Monoclinic CuAgAl2S2Te2 from first principles

This crystal was derived from CuAlSTe (Cc) by replacing 50% of the Cu by Ag in an ordered pattern, then rearranging the S and Te atoms into a pattern of space group P1.

How was it computed?
Structure relaxed by r2SCAN in the program VASP. Relaxed separately: the hybrid HSE06 (VASP).

Computing times, on virtual CPUs of a shared AMD EPYC server
Method | k-points | One run
r2SCAN (VASP) | 4×4×3 | not given
r2SCAN (GPAW) | 4×4×3 | 13 min on 8 CPUs
OFR2 (VASP) | 4×4×3 | not given
HSE06 (VASP) | 3×3×2 | not given
Hartree-Fock (VASP) | 2×2×2 | not given
One run is the wall time to compute the 16-atom cell from scratch, at fixed geometry with those k-points, plus any analysis of its bands, orbitals and charges, which differs between methods. Semilocal runs correct the energies, forces and stresses of HSE06 (VASP) for a coarse k-mesh, and a single run's time leaves them out.

Spin-orbit coupling is left out of the properties listed below, though the crystal holds Te. The formation energy's elemental references include the S8 molecule. The HSE06 k-mesh is coarse, which can put its gap about 0.05 eV off.

Where are the atoms?
The crystal is monoclinic (C2). Its primitive cell in fractional coordinates:
a, b, c = 6.941, 6.941, 8.301 Å; α, β, γ = 89.58°, 90.42°, 73.18°
Al 0.3791 0.1193 0.704
Al 0.8693 0.6291 0.2495
Al 0.3714 0.6214 0.9768
Al 0.8718 0.1218 0.4768
S 0.2208 0.0338 0.4852
S 0.7522 0.9766 0.2628
S 0.7266 0.0022 0.6907
S 0.7838 0.4708 0.4683
Te 0.7573 0.5117 0.9719
Te 0.2366 0.509 0.7166
Te 0.259 0.4866 0.2369
Te 0.2617 0.0073 0.9816
Ag 0.4188 0.6688 0.4768
Ag 0.8422 0.0922 0.9768
Cu 0.8435 0.6507 0.6934
Cu 0.4007 0.0935 0.2601

What does the calculation predict?
Property | Method and value
Band gap (eV) | r2SCAN gives 1.39, HSE06 gives 1.95
Formation energy (eV/atom) | r2SCAN gives −0.625, HSE06 gives −0.654
Volume per atom (Å³) | r2SCAN gives 23.92, HSE06 gives 24.18
Harmonic-mean electron mass (m_e) | r2SCAN gives 0.213

In r2SCAN the gap is nearly direct in this ordered cell; the valence edge is mainly Te p and Cu d. Hartree-Fock typically makes a semiconductor's gap 5.9 eV too wide. Hartree-Fock in the program VASP disagrees on the band gap, giving 8.07 eV. PBEsol in the program GPAW disagrees on the band gap, giving 0.84 eV.

What is known of its stability?
At 0 K, the machine-learned potential MACE-MPA-0 finds no imaginary vibration at the zone centre. In r2SCAN another ordering, of space group P1, lies 21 meV/atom lower.